Crystal record: W3V3As2 (R32)

W3V3As2 was built from Nb3V3As2 (R32; itself made from V3Sb by substitution) by replacing Nb by W.

How was it computed?
We optimised the atoms and lattice with plane-wave PBE in GPAW, keeping the symmetry. For comparison we relaxed it with the machine-learned potential PET-MAD-S 1.6 and PBEsol (Quantum ESPRESSO).

Computing times, on virtual CPUs of a shared server
Method | k-points | One run
PBE (GPAW) | 8×8×8 | 3.3 min on 2 CPUs
PBEsol (Quantum ESPRESSO) | 8×8×8 | not given
LAK (VASP) | 8×8×8 | not given
PET-MAD-S 1.6 | n/a | under 1 s on 1 CPU
One run is the wall time to compute the 8-atom cell from scratch, at fixed geometry with those k-points, plus any analysis of its bands, orbitals and charges, which differs between methods.

The density of states is a broadened average over interpolated bands, and can be 20% or more from the value at the Fermi level itself.

Where are the atoms?
data_W3V3As2
_symmetry_space_group_name_H-M 'R32'
_symmetry_Int_Tables_number 155
_cell_length_a 6.894
_cell_length_b 6.894
_cell_length_c 8.42
_cell_angle_alpha 90
_cell_angle_beta 90
_cell_angle_gamma 120
loop_
_atom_site_label
_atom_site_fract_x
_atom_site_fract_y
_atom_site_fract_z
V1 0 0.2538 0.5
As1 0 0 0.2616
W1 0 0.753 0

What does the calculation predict?
Method | Formation energy (eV/atom) | Volume per atom (Å³) | Bulk modulus (GPa) | Density of states at E_F (states/eV per atom)
PBE | −0.106 | 14.44 | n/a | 0.62
PET-MAD-S 1.6 | −0.183 | 14.14 | 236 | n/a
PBEsol | −0.167 | 13.94 | n/a | 0.59

It has no band gap in PBE, and the states at the Fermi level are mainly V d and W d.

What is known of its stability?
At 0 K, PET-MAD-S 1.6 finds no imaginary vibration in a supercell of 64 atoms.